Relaxed structures from a DFT study of Ti on Mg's site in MgO (Fm-3m)

They can include metastable forms and reference structures, such as a clean host or a free molecule. Learned potentials proposed many of the starting structures, and made any amorphous part.

A periodic cell (Mg79O80Ti, charge +1, atomic moments summing to 0.9 μB), relaxed in r2SCAN:
160
Lattice="-4.204 8.408 8.408 -8.408 8.408 -4.204 -4.204 -8.408 8.408" pbc="T T T"
O -8.408 8.408 -2.182
O -4.204 4.204 -2.102
Mg -8.408 6.265 -2.083
O -6.313 6.312 -2.108
Ti 0 0 0
O -4.204 2.101 0.001
Mg -2.124 2.124 0
Mg -8.408 4.198 0.004
O -6.308 4.206 -0.002
Mg -4.208 4.208 0
O -8.408 6.316 -0.01
Mg -6.303 6.303 0.002
O -10.499 8.408 -0.01
Mg -8.408 8.408 0.025
Mg -6.306 0 2.102
O -4.205 0 2.098
Mg -2.142 0 2.122
O -10.517 2.096 2.108
Mg -8.402 2.106 2.101
O -6.306 2.103 2.102
Mg -4.211 2.107 2.103
O -2.095 2.096 2.096
Mg -10.506 4.212 2.101
O -8.409 4.206 2.101
Mg -6.306 4.206 2.102
O -4.203 4.206 2.102
O -10.508 6.308 2.1
Mg -8.408 6.306 2.105
O -6.306 6.309 2.102
Mg -10.511 8.408 2.106
O -8.405 8.408 2.105
Mg -6.306 8.408 2.102
O -10.508 10.508 2.1
Mg -8.408 10.51 2.105
Mg -10.506 12.604 2.102
O -2.102 -4.204 4.204
Mg -6.303 -2.103 4.204
O -4.2 -2.1 4.202
Mg -2.104 -2.104 4.206
O -10.512 0 4.203
Mg -8.383 0 4.204
O -6.302 0 4.203
Mg -4.208 0 4.207
Mg -10.488 2.124 4.204
O -8.407 2.101 4.203
Mg -6.303 2.103 4.204
O -4.2 2.1 4.202
Mg -2.104 2.104 4.206
O -10.512 4.205 4.204
Mg -8.404 4.209 4.204
O -6.303 4.206 4.206
Mg -4.204 4.198 4.2
O -2.102 4.204 4.204
Mg -10.509 6.31 4.204
O -8.406 6.308 4.208
Mg -6.309 6.303 4.202
O -4.204 6.316 4.214
O -10.51 8.408 4.206
Mg -8.414 8.408 4.202
O -6.296 8.408 4.215
Mg -10.509 10.506 4.204
O -8.406 10.508 4.207
O -10.512 12.611 4.204
Mg -6.309 -4.197 6.305
O -4.203 -4.201 6.309
Mg -8.402 -2.105 6.306
O -6.305 -2.101 6.305
Mg -4.203 -2.097 6.305
Mg -10.47 0 6.324
O -8.406 0 6.302
Mg -6.301 0 6.306
O -4.2 0 6.303
Mg -12.612 2.143 6.325
O -10.517 2.096 6.3
Mg -8.402 2.106 6.306
O -6.305 2.101 6.305
Mg -4.203 2.097 6.305
O -12.613 4.207 6.303
Mg -10.507 4.211 6.307
O -8.408 4.204 6.306
Mg -6.309 4.197 6.305
O -4.203 4.201 6.309
Mg -12.613 6.311 6.307
O -10.511 6.307 6.307
Mg -8.414 6.303 6.306
O -6.299 6.312 6.312
Mg -4.204 6.265 6.287
O -12.616 8.408 6.309
Mg -10.515 8.408 6.306
O -8.41 8.408 6.31
Mg -6.346 8.408 6.288
Mg -12.613 10.505 6.307
O -10.511 10.509 6.307
Mg -8.414 10.514 6.306
O -12.613 12.609 6.303
Mg -10.507 12.605 6.307
O -4.204 -6.307 8.408
O -6.304 -4.203 8.408
Mg -4.204 -4.178 8.408
O -8.41 -2.1 8.405
Mg -6.306 -2.098 8.408
O -4.204 -2.097 8.408
O -10.52 0 8.397
Mg -8.402 0 8.41
O -6.306 0 8.406
Mg -4.204 0 8.408
O -12.612 2.092 8.398
Mg -10.507 2.105 8.41
O -8.41 2.1 8.405
Mg -6.306 2.098 8.408
O -4.204 2.098 8.408
Mg -12.612 4.21 8.412
O -10.512 4.202 8.406
Mg -8.412 4.2 8.408
O -6.304 4.203 8.408
Mg -4.204 4.178 8.408
O -12.616 6.308 8.41
Mg -10.513 6.305 8.408
O -8.408 6.307 8.409
Mg -6.328 6.284 8.408
O -4.204 6.307 8.408
Mg -12.608 8.408 8.405
O -10.514 8.408 8.409
Mg -8.433 8.408 8.408
O -6.304 8.408 8.409
Mg -14.712 10.512 8.406
O -12.616 10.508 8.41
Mg -10.513 10.511 8.408
Mg -6.31 -4.196 10.51
Mg -8.408 -2.102 10.507
O -6.308 -2.1 10.512
O -8.411 0 10.507
Mg -6.305 0 10.506
O -10.51 2.099 10.51
Mg -8.408 2.102 10.507
O -6.308 2.1 10.512
O -12.613 4.202 10.51
Mg -10.51 4.203 10.51
O -8.407 4.202 10.511
Mg -6.31 4.197 10.511
O -14.721 6.312 10.516
Mg -12.606 6.302 10.509
O -10.51 6.305 10.51
Mg -8.414 6.302 10.511
O -6.299 6.312 10.504
Mg -14.674 8.408 10.49
O -12.611 8.408 10.514
Mg -6.304 -2.104 12.61
Mg -8.408 0 12.587
O -6.317 0 12.622
Mg -10.513 2.105 12.61
O -8.408 2.092 12.622
Mg -12.608 4.2 12.612
O -10.508 4.202 12.613
Mg -8.408 4.21 12.608
Mg -14.692 6.284 12.612
O -12.611 6.307 12.611
O -10.503 2.096 14.72
Mg -8.408 2.143 14.695
O -8.408 0 14.794

A periodic cell (Mg38O39Ti, charge +2), relaxed in HSE06:
78
Lattice="-6.306 4.204 6.306 -6.306 -6.306 4.204 6.306 4.204 6.306" pbc="T T T"
O 0.001 -0.002 1.972
O -2.093 -2.095 2.088
Mg -2.139 -0.002 2.134
Mg -4.165 -4.169 4.199
O -4.214 -2.109 4.2
Mg -2.101 -2.103 4.199
Mg -4.202 -0.001 4.201
O -2.089 -0.003 4.195
Mg 0.001 0 4.242
O -4.211 2.109 4.209
Mg -2.1 2.1 4.201
O 0.001 2.083 4.195
Mg 2.102 2.1 4.201
Mg -6.305 -4.173 6.339
O -4.211 -4.215 6.292
O -6.305 -2.12 6.289
Mg -4.202 -2.104 6.3
O -2.09 -2.103 6.307
Mg -6.305 -0.043 6.304
O -4.214 0.003 6.301
Mg -2.102 -0.003 6.303
O 0.001 -0.014 6.318
Mg -4.166 2.064 6.302
O -2.107 2.111 6.304
Mg 0.001 2.103 6.302
O 2.108 2.111 6.304
O -6.305 2.224 6.301
O 4.331 4.202 6.302
O -8.413 -2.106 8.414
Mg -6.305 -2.104 8.406
O -4.198 -2.106 8.414
Mg -2.139 -2.104 8.367
Mg -8.406 -0.003 8.404
O -6.305 0.003 8.387
Mg -4.204 -0.003 8.404
O -2.092 -0.011 8.413
Mg 0.001 0.036 8.371
Mg -6.305 2.063 8.436
O -4.211 2.109 8.394
Mg -2.1 2.101 8.404
O 0.001 2.095 8.42
Mg 2.102 2.102 8.403
Mg -4.165 4.202 8.44
O -2.106 4.204 8.393
Mg 0.001 4.202 8.4
O 2.109 4.204 8.393
O -10.634 -2.104 10.506
Mg -8.364 -2.104 10.506
O -6.305 -2.104 10.506
Mg -4.246 -2.104 10.506
O 0.001 -0.128 10.506
O -8.412 -0.012 10.503
Mg -6.305 -0.005 10.505
O -4.198 -0.013 10.504
Mg -2.139 0.035 10.505
O -6.305 2.112 10.489
Mg -4.202 2.101 10.505
O -2.089 2.095 10.506
Mg 0.001 2.143 10.504
O -4.215 4.201 10.5
Mg -2.102 4.203 10.507
O 0.001 4.219 10.517
O -2.093 6.313 10.515
Mg 0.001 6.272 10.468
Mg -8.406 -0.002 12.606
O -6.305 0.015 12.612
Mg -4.203 -0.002 12.606
O -2.092 -0.011 12.598
Mg -6.305 2.098 12.566
O -4.214 2.101 12.613
Mg -2.101 2.1 12.606
Mg -4.202 4.201 12.608
O -2.09 4.207 12.607
Mg -2.139 6.268 12.608
Mg -4.165 2.1 14.673
O -4.211 4.193 14.719
O -6.305 2.1 14.833
Ti -6.305 2.1 16.811

A periodic cell (Mg38O39Ti, charge +1, net moment 1 μB), relaxed in HSE06:
78
Lattice="-6.306 4.204 6.306 -6.306 -6.306 4.204 6.306 4.204 6.306" pbc="T T T"
O 0 0.001 2.006
O -2.097 -2.096 2.092
Mg -2.139 -0.001 2.118
Mg -4.183 -4.186 4.199
O -4.2 -2.101 4.2
Mg -2.099 -2.103 4.198
Mg -4.204 -0.003 4.203
O -2.092 -0.002 4.194
Mg 0.001 -0.001 4.218
O -4.207 2.105 4.204
Mg -2.098 2.1 4.2
O 0.001 2.088 4.194
Mg 2.1 2.1 4.198
Mg -6.304 -4.166 6.322
O -4.206 -4.21 6.296
O -6.305 -2.101 6.299
Mg -4.203 -2.102 6.3
O -2.092 -2.103 6.308
Mg -6.306 -0.013 6.302
O -4.202 -0.004 6.301
Mg -2.101 -0.002 6.303
O 0 -0.012 6.312
O -6.304 2.119 6.3
Mg -4.181 2.079 6.302
O -2.098 2.1 6.301
Mg 0.002 2.103 6.301
O 2.101 2.1 6.3
Mg 2.085 4.202 6.302
O 4.22 4.202 6.303
O -8.406 -2.105 8.404
Mg -6.306 -2.101 8.406
O -4.206 -2.105 8.406
Mg -2.138 -2.105 8.385
Mg -8.405 -0.001 8.405
O -6.305 -0.002 8.398
Mg -4.203 -0.001 8.404
O -2.096 -0.008 8.409
Mg 0.001 0.033 8.386
Mg -6.305 2.065 8.421
O -4.207 2.107 8.398
Mg -2.1 2.1 8.404
O 0.001 2.1 8.409
Mg 2.102 2.099 8.403
Mg -4.166 4.203 8.422
O -2.098 4.203 8.401
Mg 0.002 4.199 8.4
O 2.101 4.203 8.403
O -10.523 -2.104 10.504
Mg -8.389 -2.104 10.505
O -6.305 -2.104 10.506
O -8.405 -0.002 10.507
Mg -6.306 -0.005 10.506
O -4.206 -0.002 10.506
Mg -2.123 0.019 10.505
O 0 -0.021 10.507
O -6.304 2.11 10.495
Mg -4.203 2.101 10.503
O -2.102 2.102 10.507
Mg 0.002 2.111 10.505
O -4.212 4.202 10.499
Mg -2.1 4.201 10.508
O 0.001 4.199 10.508
O -2.097 6.308 10.511
Mg 0 6.264 10.485
Mg -8.404 -0.001 12.609
O -6.305 0.01 12.614
Mg -4.206 -0.002 12.607
O -2.097 -0.007 12.603
Mg -6.305 2.1 12.589
O -4.212 2.1 12.613
Mg -2.1 2.101 12.605
Mg -4.205 4.202 12.609
O -2.104 4.2 12.607
Mg -2.121 6.284 12.608
Mg -4.165 2.099 14.689
O -4.207 4.194 14.715
O -6.305 2.097 14.801
Ti -6.305 2.1 16.812

A periodic cell (Mg38O39Ti, net moment 2 μB), relaxed in HSE06:
78
Lattice="-6.306 4.204 6.306 -6.306 -6.306 4.204 6.306 4.204 6.306" pbc="T T T"
O -2.1 -2.102 2.096
Mg -2.108 -0.001 2.102
O 0.005 -0.007 2.15
Mg -4.198 -4.202 4.199
O -4.2 -2.101 4.198
Mg -2.103 -2.102 4.2
Mg -4.203 -0.003 4.201
O -2.105 0 4.201
Mg 0.001 0 4.21
O -4.204 2.102 4.201
Mg -2.099 2.1 4.201
O 0.001 2.104 4.202
Mg 2.101 2.1 4.202
Mg -6.305 -4.201 6.306
O -4.204 -4.207 6.3
O -6.305 -2.102 6.303
Mg -4.204 -2.104 6.298
O -2.105 -2.106 6.298
Mg -6.304 -0.013 6.304
O -4.197 -0.006 6.302
Mg -2.099 -0.005 6.301
O 0.002 0.001 6.299
O -6.3 2.044 6.306
Mg -4.192 2.089 6.299
O -2.096 2.095 6.302
Mg 0.001 2.101 6.3
O 2.099 2.096 6.303
O -4.147 4.197 6.306
Mg -2.09 4.201 6.302
O -8.403 -2.105 8.4
Mg -6.305 -2.104 8.403
O -4.207 -2.106 8.398
Mg -2.113 -2.108 8.393
Mg -8.407 -0.004 8.403
O -6.306 -0.007 8.409
Mg -4.205 -0.004 8.403
O -2.101 -0.003 8.404
Mg 0.004 0.01 8.394
Mg -6.308 2.088 8.413
O -4.203 2.101 8.403
Mg -2.099 2.102 8.404
O 0.002 2.105 8.398
Mg 2.103 2.103 8.404
Mg -4.191 4.206 8.414
O -2.096 4.204 8.409
Mg 0.001 4.202 8.404
O 2.099 4.204 8.407
O -6.305 -2.104 10.506
Mg -4.215 -2.103 10.505
O -2.157 -2.099 10.501
O -8.403 0.002 10.504
Mg -6.304 -0.003 10.507
O -4.207 0.004 10.505
Mg -2.112 0.009 10.508
O -0.004 0.055 10.502
O -6.306 2.097 10.508
Mg -4.205 2.103 10.506
O -2.107 2.105 10.505
Mg 0 2.111 10.503
O -4.198 4.204 10.509
Mg -2.099 4.202 10.509
O 0.001 4.2 10.504
O -2.1 6.305 10.507
Mg 0.001 6.299 10.501
Mg -8.405 -0.002 12.605
O -6.305 -0.006 12.605
Mg -4.205 -0.002 12.607
O -2.1 -0.003 12.607
Mg -6.305 2.099 12.597
O -4.199 2.099 12.606
Mg -2.101 2.101 12.606
Mg -4.202 4.2 12.607
O -2.104 4.2 12.609
Mg -2.106 6.301 12.608
O -6.309 2.105 14.657
Mg -4.196 2.099 14.705
O -4.204 4.2 14.711
Ti -6.305 2.1 16.812

A periodic cell (Mg38O39Ti, charge -1, net moment 3 μB), relaxed in HSE06:
78
Lattice="-6.306 4.204 6.306 -6.306 -6.306 4.204 6.306 4.204 6.306" pbc="T T T"
O -2.104 -2.105 2.099
Mg -2.084 0 2.08
O 0.004 -0.006 2.235
Mg -4.219 -4.225 4.197
O -4.193 -2.098 4.196
Mg -2.103 -2.1 4.199
Mg -4.201 -0.001 4.204
O -2.111 0.001 4.206
Mg 0.002 0.002 4.225
O -4.201 2.099 4.197
Mg -2.098 2.099 4.204
O 0.001 2.113 4.207
Mg 2.1 2.099 4.204
Mg -6.305 -4.227 6.284
O -4.201 -4.203 6.302
O -6.305 -2.103 6.309
Mg -4.202 -2.105 6.296
O -2.114 -2.107 6.294
Mg -6.304 -0.027 6.306
O -4.191 -0.009 6.304
Mg -2.102 -0.006 6.302
O 0.002 0.007 6.298
O -6.303 1.963 6.304
Mg -4.219 2.119 6.305
O -2.091 2.088 6.304
Mg 0.001 2.095 6.304
O 2.095 2.089 6.305
O -4.067 4.2 6.304
O -8.398 -2.108 8.391
Mg -6.304 -2.107 8.399
O -4.213 -2.108 8.39
Mg -2.085 -2.104 8.422
Mg -8.405 -0.006 8.403
O -6.306 -0.011 8.417
Mg -4.207 -0.006 8.403
O -2.107 0.002 8.399
Mg -0.002 -0.02 8.423
Mg -6.302 2.118 8.384
O -4.197 2.097 8.408
Mg -2.097 2.104 8.404
O 0.002 2.11 8.39
Mg 2.101 2.104 8.404
Mg -4.219 4.202 8.386
O -2.091 4.206 8.417
Mg 0.001 4.205 8.409
O 2.094 4.206 8.416
Mg -8.384 -2.104 10.506
O -6.305 -2.104 10.506
Mg -4.226 -2.104 10.506
O -2.237 -2.102 10.504
O -8.398 0.01 10.502
Mg -6.305 0.003 10.503
O -4.212 0.01 10.504
Mg -2.084 -0.02 10.503
O -0.001 0.135 10.503
O -6.306 2.092 10.509
Mg -4.202 2.104 10.505
O -2.113 2.107 10.503
Mg 0 2.125 10.501
O -4.19 4.206 10.513
Mg -2.101 4.203 10.511
O 0.002 4.201 10.499
O -2.103 6.302 10.505
Mg 0.001 6.325 10.523
Mg -8.405 -0.001 12.603
O -6.306 -0.015 12.599
Mg -4.206 -0.001 12.604
O -2.103 -0.001 12.61
Mg -6.306 2.096 12.583
O -4.192 2.097 12.601
Mg -2.102 2.099 12.603
Mg -4.201 4.198 12.608
O -2.112 4.196 12.611
Mg -2.084 6.323 12.61
O -6.308 2.104 14.572
Mg -4.22 2.099 14.727
O -4.2 4.203 14.708
Ti -6.305 2.1 16.812

A periodic cell (Mg38O39Ti, charge +2), relaxed in DD-RSH-CAM:
78
Lattice="-6.306 4.204 6.306 -6.306 -6.306 4.204 6.306 4.204 6.306" pbc="T T T"
O 0.001 -0.002 1.961
O -2.094 -2.096 2.09
Mg -2.139 -0.001 2.135
Mg -4.164 -4.169 4.199
O -4.215 -2.109 4.2
Mg -2.101 -2.102 4.199
Mg -4.202 -0.001 4.201
O -2.089 -0.003 4.194
Mg 0.001 0 4.249
O -4.21 2.108 4.208
Mg -2.1 2.1 4.201
O 0.001 2.083 4.194
Mg 2.102 2.1 4.201
Mg -6.305 -4.174 6.34
O -4.21 -4.214 6.293
O -6.305 -2.123 6.289
Mg -4.203 -2.105 6.3
O -2.089 -2.103 6.308
Mg -6.305 -0.05 6.304
O -4.215 0.004 6.301
Mg -2.102 -0.004 6.303
O 0.001 -0.014 6.321
Mg -4.165 2.064 6.302
O -2.107 2.111 6.303
Mg 0.001 2.104 6.302
O 2.109 2.111 6.303
O -6.305 2.234 6.301
O 4.342 4.202 6.302
O -8.413 -2.106 8.415
Mg -6.305 -2.104 8.407
O -4.197 -2.106 8.415
Mg -2.139 -2.105 8.367
Mg -8.406 -0.003 8.404
O -6.305 0.004 8.386
Mg -4.204 -0.003 8.404
O -2.093 -0.01 8.412
Mg 0.001 0.036 8.372
Mg -6.305 2.062 8.435
O -4.21 2.108 8.396
Mg -2.1 2.101 8.404
O 0.001 2.095 8.421
Mg 2.102 2.102 8.403
Mg -4.165 4.202 8.441
O -2.107 4.204 8.392
Mg 0.001 4.202 8.4
O 2.109 4.204 8.392
O -10.645 -2.104 10.506
Mg -8.358 -2.104 10.506
O -6.305 -2.104 10.506
Mg -4.252 -2.104 10.506
O 0.001 -0.138 10.507
O -8.413 -0.013 10.504
Mg -6.305 -0.005 10.506
O -4.197 -0.013 10.504
Mg -2.139 0.035 10.505
O -6.305 2.113 10.486
Mg -4.202 2.102 10.505
O -2.088 2.095 10.507
Mg 0.001 2.15 10.503
O -4.216 4.201 10.5
Mg -2.102 4.203 10.507
O 0.001 4.222 10.518
O -2.094 6.312 10.514
Mg 0.001 6.273 10.468
Mg -8.406 -0.002 12.606
O -6.305 0.015 12.613
Mg -4.204 -0.002 12.606
O -2.093 -0.01 12.599
Mg -6.305 2.098 12.559
O -4.215 2.101 12.614
Mg -2.101 2.099 12.606
Mg -4.202 4.2 12.608
O -2.089 4.208 12.607
Mg -2.139 6.268 12.608
Mg -4.165 2.099 14.673
O -4.21 4.194 14.717
O -6.305 2.101 14.844
Ti -6.305 2.099 16.811

A periodic cell (Mg38O39Ti, charge +1, net moment 1 μB), relaxed in DD-RSH-CAM:
78
Lattice="-6.306 4.204 6.306 -6.306 -6.306 4.204 6.306 4.204 6.306" pbc="T T T"
O 0.001 -0.002 2.008
O -2.097 -2.099 2.093
Mg -2.14 -0.001 2.117
Mg -4.179 -4.185 4.2
O -4.202 -2.103 4.2
Mg -2.1 -2.103 4.199
Mg -4.203 -0.005 4.203
O -2.091 -0.003 4.192
Mg 0.001 -0.001 4.222
O -4.206 2.103 4.203
Mg -2.098 2.099 4.2
O 0.001 2.089 4.191
Mg 2.1 2.099 4.2
Mg -6.305 -4.169 6.321
O -4.206 -4.208 6.298
O -6.305 -2.107 6.298
Mg -4.203 -2.101 6.299
O -2.091 -2.103 6.309
Mg -6.305 -0.019 6.303
O -4.202 -0.002 6.301
Mg -2.1 -0.003 6.302
O 0.001 -0.012 6.313
O -6.305 2.115 6.301
Mg -4.18 2.079 6.302
O -2.098 2.1 6.302
Mg 0.001 2.104 6.299
O 2.1 2.1 6.302
O -8.405 -2.106 8.405
Mg -6.305 -2.1 8.406
O -4.205 -2.106 8.405
Mg -2.139 -2.105 8.385
Mg -8.406 -0.003 8.404
O -6.305 -0.001 8.4
Mg -4.204 -0.003 8.403
O -2.098 -0.006 8.408
Mg 0.001 0.035 8.386
Mg -6.305 2.063 8.421
O -4.206 2.105 8.4
Mg -2.1 2.101 8.404
O 0.001 2.1 8.407
Mg 2.102 2.101 8.403
Mg -4.165 4.203 8.422
O -2.099 4.204 8.402
Mg 0.001 4.198 8.401
O 2.101 4.204 8.402
O -10.524 -2.104 10.505
Mg -8.389 -2.104 10.506
O -6.305 -2.104 10.506
Mg -4.221 -2.104 10.506
O -2.086 -2.104 10.506
O -8.404 -0.002 10.505
Mg -6.305 -0.005 10.508
O -4.206 -0.002 10.505
Mg -2.124 0.019 10.505
O 0.001 -0.017 10.506
O -6.305 2.11 10.494
Mg -4.204 2.101 10.505
O -2.102 2.1 10.506
Mg 0.001 2.117 10.504
O -4.213 4.201 10.498
Mg -2.101 4.199 10.508
O 0.001 4.205 10.509
O -2.098 6.306 10.509
Mg 0.001 6.268 10.486
Mg -8.404 0 12.607
O -6.305 0.009 12.616
Mg -4.206 0 12.607
O -2.098 -0.005 12.604
Mg -6.305 2.099 12.585
O -4.213 2.101 12.616
Mg -2.101 2.103 12.604
Mg -4.204 4.201 12.608
O -2.102 4.202 12.607
Mg -2.124 6.283 12.608
Mg -4.164 2.099 14.69
O -4.207 4.197 14.714
O -6.305 2.1 14.799
Ti -6.305 2.1 16.812

A periodic cell (Mg38O39Ti, net moment 2 μB), relaxed in DD-RSH-CAM:
78
Lattice="-6.306 4.204 6.306 -6.306 -6.306 4.204 6.306 4.204 6.306" pbc="T T T"
O -2.1 -2.102 2.097
Mg -2.111 -0.001 2.105
O 0.004 -0.005 2.155
Mg -4.194 -4.199 4.198
O -4.199 -2.101 4.197
Mg -2.102 -2.101 4.201
Mg -4.204 -0.004 4.201
O -2.106 0 4.202
Mg 0.001 0 4.209
O -4.204 2.101 4.201
Mg -2.098 2.1 4.201
O 0.001 2.106 4.202
Mg 2.1 2.1 4.203
Mg -6.305 -4.197 6.309
O -4.204 -4.206 6.3
O -6.305 -2.1 6.304
Mg -4.204 -2.102 6.298
O -2.106 -2.106 6.298
Mg -6.304 -0.012 6.304
O -4.197 -0.006 6.303
Mg -2.099 -0.005 6.3
O 0.002 0.002 6.298
O -6.302 2.041 6.304
Mg -4.19 2.088 6.3
O -2.096 2.094 6.303
Mg 0.001 2.101 6.3
O 2.098 2.095 6.303
O -4.144 4.199 6.304
Mg -2.091 4.202 6.302
O -8.402 -2.106 8.398
Mg -6.304 -2.103 8.404
O -4.208 -2.106 8.398
Mg -2.115 -2.108 8.391
Mg -8.406 -0.005 8.404
O -6.306 -0.006 8.41
Mg -4.206 -0.004 8.403
O -2.102 -0.003 8.404
Mg 0.003 0.011 8.391
Mg -6.307 2.087 8.416
O -4.202 2.102 8.403
Mg -2.098 2.102 8.403
O 0.002 2.105 8.397
Mg 2.102 2.103 8.403
Mg -4.189 4.206 8.416
O -2.096 4.204 8.409
Mg 0.001 4.201 8.403
O 2.098 4.204 8.409
O -6.305 -2.104 10.506
Mg -4.214 -2.103 10.505
O -2.16 -2.101 10.503
O -8.402 0.003 10.504
Mg -6.304 -0.003 10.507
O -4.208 0.004 10.504
Mg -2.114 0.011 10.508
O -0.001 0.057 10.503
O -6.306 2.097 10.509
Mg -4.205 2.103 10.507
O -2.108 2.104 10.504
Mg 0 2.11 10.503
O -4.197 4.204 10.509
Mg -2.099 4.201 10.509
O 0.001 4.199 10.503
O -2.1 6.305 10.508
Mg 0.001 6.296 10.498
Mg -8.404 -0.002 12.604
O -6.305 -0.008 12.605
Mg -4.206 -0.002 12.606
O -2.1 -0.003 12.606
Mg -6.305 2.098 12.598
O -4.198 2.098 12.605
Mg -2.1 2.102 12.606
Mg -4.202 4.2 12.606
O -2.106 4.199 12.61
Mg -2.11 6.297 12.609
O -6.307 2.103 14.652
Mg -4.193 2.099 14.702
O -4.204 4.2 14.71
Ti -6.305 2.1 16.812

A periodic cell (Mg38O39Ti, charge -1, net moment 3 μB), relaxed in DD-RSH-CAM:
78
Lattice="-6.306 4.204 6.306 -6.306 -6.306 4.204 6.306 4.204 6.306" pbc="T T T"
O -2.103 -2.104 2.099
Mg -2.086 0 2.082
O 0.003 -0.004 2.243
Mg -4.217 -4.223 4.197
O -4.192 -2.096 4.196
Mg -2.103 -2.1 4.199
Mg -4.202 -0.001 4.205
O -2.113 0.001 4.208
Mg 0.002 0.002 4.224
O -4.202 2.099 4.198
Mg -2.098 2.099 4.204
O 0.001 2.114 4.21
Mg 2.1 2.099 4.204
Mg -6.305 -4.225 6.286
O -4.202 -4.204 6.301
O -6.305 -2.1 6.31
Mg -4.202 -2.104 6.296
O -2.115 -2.107 6.293
Mg -6.304 -0.026 6.305
O -4.19 -0.009 6.305
Mg -2.103 -0.005 6.302
O 0.001 0.008 6.296
O -6.304 1.954 6.303
Mg -4.219 2.119 6.305
O -2.09 2.087 6.304
Mg 0.001 2.095 6.305
O 2.092 2.088 6.306
O -4.058 4.201 6.302
O -8.395 -2.109 8.39
Mg -6.304 -2.107 8.399
O -4.214 -2.108 8.39
Mg -2.085 -2.104 8.422
Mg -8.405 -0.007 8.403
O -6.306 -0.012 8.418
Mg -4.207 -0.006 8.403
O -2.107 0.001 8.399
Mg -0.002 -0.02 8.423
Mg -6.302 2.118 8.384
O -4.197 2.097 8.408
Mg -2.097 2.104 8.404
O 0.002 2.111 8.389
Mg 2.101 2.105 8.405
Mg -4.219 4.202 8.386
O -2.09 4.207 8.418
Mg 0 4.205 8.409
O 2.092 4.207 8.417
Mg -8.384 -2.104 10.505
O -6.305 -2.104 10.506
Mg -4.226 -2.104 10.506
O -2.246 -2.103 10.505
O -8.396 0.011 10.501
Mg -6.304 0.003 10.502
O -4.214 0.011 10.503
Mg -2.085 -0.02 10.502
O 0 0.143 10.504
O -6.306 2.091 10.511
Mg -4.202 2.104 10.505
O -2.114 2.108 10.503
Mg 0 2.124 10.502
O -4.189 4.206 10.514
Mg -2.101 4.203 10.511
O 0.002 4.198 10.497
O -2.102 6.302 10.505
Mg 0.001 6.323 10.521
Mg -8.404 -0.001 12.603
O -6.306 -0.016 12.597
Mg -4.207 0 12.603
O -2.102 -0.001 12.61
Mg -6.306 2.096 12.583
O -4.191 2.097 12.6
Mg -2.102 2.099 12.603
Mg -4.201 4.198 12.608
O -2.113 4.194 12.611
Mg -2.086 6.321 12.61
O -6.307 2.103 14.564
Mg -4.218 2.098 14.725
O -4.201 4.202 14.708
Ti -6.305 2.1 16.812
